Relaxed structures: PbZnO2

Biaxial strain was applied to PbZnO2 in the (001) plane. Positive strain is tensile. Indices refer to the conventional cell of the ordered crystal (P4/nmm). The atoms and the rest of the lattice relaxed, so that the only stress is the imposed one.

PbZnO2 (P4/nmm), relaxed in PBEsol (VASP):
{"group": "P4/nmm", "origin": 2, "cell": {"a": 3.981, "c": 8.924}, "sites": [["O", "2a", 0.25, 0.75, 0], ["O", "2b", 0.25, 0.75, 0.5], ["Pb", "2c", 0.25, 0.25, 0.6331], ["Zn", "2c", 0.25, 0.25, 0.968]]}

PbZnO2 (P4/nmm), relaxed in PBE+D3(BJ) (CP2K):
{"group": "P4/nmm", "origin": 2, "cell": {"a": 4.039, "c": 8.885}, "sites": [["O", "2a", 0.25, 0.75, 0], ["O", "2b", 0.25, 0.75, 0.5], ["Pb", "2c", 0.25, 0.25, 0.6354], ["Zn", "2c", 0.25, 0.25, 0.9741]]}

PbZnO2 (P4/nmm), +1% biaxial strain in the (001) plane, relaxed in PBEsol (VASP):
{"group": "P4/nmm", "origin": 2, "cell": {"a": 4.02, "c": 8.828}, "sites": [["O", "2a", 0.25, 0.75, 0], ["O", "2b", 0.25, 0.75, 0.5], ["Pb", "2c", 0.25, 0.25, 0.6328], ["Zn", "2c", 0.25, 0.25, 0.9729]]}

PbZnO2 (P4/nmm), +1% biaxial strain in the (001) plane, relaxed in PBE+D3(BJ) (CP2K):
{"group": "P4/nmm", "origin": 2, "cell": {"a": 4.074, "c": 8.818}, "sites": [["O", "2a", 0.25, 0.75, 0], ["O", "2b", 0.25, 0.75, 0.5], ["Pb", "2c", 0.25, 0.25, 0.6349], ["Zn", "2c", 0.25, 0.25, 0.975]]}

PbZnO2 (P4/nmm), +2% biaxial strain in the (001) plane, relaxed in PBEsol (VASP):
{"group": "P4/nmm", "origin": 2, "cell": {"a": 4.06, "c": 8.738}, "sites": [["O", "2a", 0.25, 0.75, 0], ["O", "2b", 0.25, 0.75, 0.5], ["Pb", "2c", 0.25, 0.25, 0.6323], ["Zn", "2c", 0.25, 0.25, 0.9763]]}

PbZnO2 (P4/nmm), +2% biaxial strain in the (001) plane, relaxed in PBE+D3(BJ) (CP2K):
{"group": "P4/nmm", "origin": 2, "cell": {"a": 4.114, "c": 8.709}, "sites": [["O", "2a", 0.25, 0.75, 0], ["O", "2b", 0.25, 0.75, 0.5], ["Pb", "2c", 0.25, 0.25, 0.6348], ["Zn", "2c", 0.25, 0.25, 0.981]]}

PbZnO2 (P4/nmm), +3% biaxial strain in the (001) plane, relaxed in PBEsol (VASP):
{"group": "P4/nmm", "origin": 2, "cell": {"a": 4.1, "c": 8.649}, "sites": [["O", "2a", 0.25, 0.75, 0], ["O", "2b", 0.25, 0.75, 0.5], ["Pb", "2c", 0.25, 0.25, 0.6317], ["Zn", "2c", 0.25, 0.25, 0.9795]]}

PbZnO2 (P4/nmm), +3% biaxial strain in the (001) plane, relaxed in PBE+D3(BJ) (CP2K):
{"group": "P4/nmm", "origin": 2, "cell": {"a": 4.154, "c": 8.609}, "sites": [["O", "2a", 0.25, 0.75, 0], ["O", "2b", 0.25, 0.75, 0.5], ["Pb", "2c", 0.25, 0.25, 0.6344], ["Zn", "2c", 0.25, 0.25, 0.9849]]}

PbZnO2 (P4/nmm), +3% biaxial strain in the (001) plane, other dimensions held, relaxed in PBEsol (VASP):
{"group": "P4/nmm", "origin": 2, "cell": {"a": 4.1, "c": 8.925}, "sites": [["O", "2a", 0.25, 0.75, 0], ["O", "2b", 0.25, 0.75, 0.5], ["Pb", "2c", 0.25, 0.25, 0.6285], ["Zn", "2c", 0.25, 0.25, 0.9789]]}

PbZnO2 (P4/nmm), +3% biaxial strain in the (001) plane, other dimensions held, relaxed in PBE+D3(BJ) (CP2K):
{"group": "P4/nmm", "origin": 2, "cell": {"a": 4.154, "c": 8.92}, "sites": [["O", "2a", 0.25, 0.75, 0], ["O", "2b", 0.25, 0.75, 0.5], ["Pb", "2c", 0.25, 0.25, 0.631], ["Zn", "2c", 0.25, 0.25, 0.9814]]}
